Relaxed structures: AgF2

In AgF2, every Ag atom was replaced by Li, Cu or Au. Each began in the structure of AgF2, and the atoms and the lattice relaxed within its symmetry.

AgF2 (Pbca), relaxed in rVV10:
{"group": "Pbca", "cell": {"a": 5.283, "b": 5.69, "c": 5.682}, "sites": [["Ag", "4a", 0, 0, 0], ["F", "8c", 0.1781, 0.1873, 0.3757]]}

AgF2 (Pbca), relaxed in r2SCAN+rVV10:
{"group": "Pbca", "cell": {"a": 5.196, "b": 5.645, "c": 5.549}, "sites": [["Ag", "4a", 0, 0, 0], ["F", "8c", 0.1842, 0.1933, 0.3784]]}

LiF2 (Cmce), unstable to distortion according to a learned potential, relaxed in rVV10:
{"group": "Cmce", "cell": {"a": 5.39, "b": 4.053, "c": 5.324}, "sites": [["F", "8e", 0.25, 0.1775, 0.25], ["Li", "4a", 0, 0, 0]]}

LiF2 (Cmce), unstable to distortion according to a learned potential, relaxed in r2SCAN+rVV10:
{"group": "Cmce", "cell": {"a": 5.309, "b": 3.985, "c": 5.252}, "sites": [["F", "8e", 0.25, 0.1886, 0.25], ["Li", "4a", 0, 0, 0]]}

CuF2 (Pbca), spin-polarized, not the ground state, relaxed in rVV10:
{"group": "Pbca", "cell": {"a": 4.733, "b": 5.095, "c": 5.592}, "sites": [["Cu", "4a", 0, 0, 0], ["F", "8c", 0.1688, 0.1814, 0.3743]]}

CuF2 (Pbca), spin-polarized, not the ground state, relaxed in r2SCAN+rVV10:
{"group": "Pbca", "cell": {"a": 4.649, "b": 5.02, "c": 5.457}, "sites": [["Cu", "4a", 0, 0, 0], ["F", "8c", 0.1697, 0.1825, 0.3742]]}

AuF2 (Pbca), relaxed in rVV10:
{"group": "Pbca", "cell": {"a": 5.251, "b": 6.004, "c": 6.008}, "sites": [["Au", "4a", 0, 0, 0], ["F", "8c", 0.2247, 0.2305, 0.3796]]}

LiF2 (Cmce), held on the lattice of AgF2, relaxed in rVV10:
{"group": "Cmce", "cell": {"a": 5.69, "b": 5.682, "c": 5.283}, "sites": [["F", "8e", 0.25, 0.0003, 0.75], ["Li", "4a", 0, 0, 0]]}

LiF2 (Cmce), held on the lattice of AgF2, relaxed in r2SCAN+rVV10:
{"group": "Cmce", "cell": {"a": 5.646, "b": 5.55, "c": 5.196}, "sites": [["F", "8e", 0.25, 0.0001, 0.25], ["Li", "4a", 0, 0, 0]]}
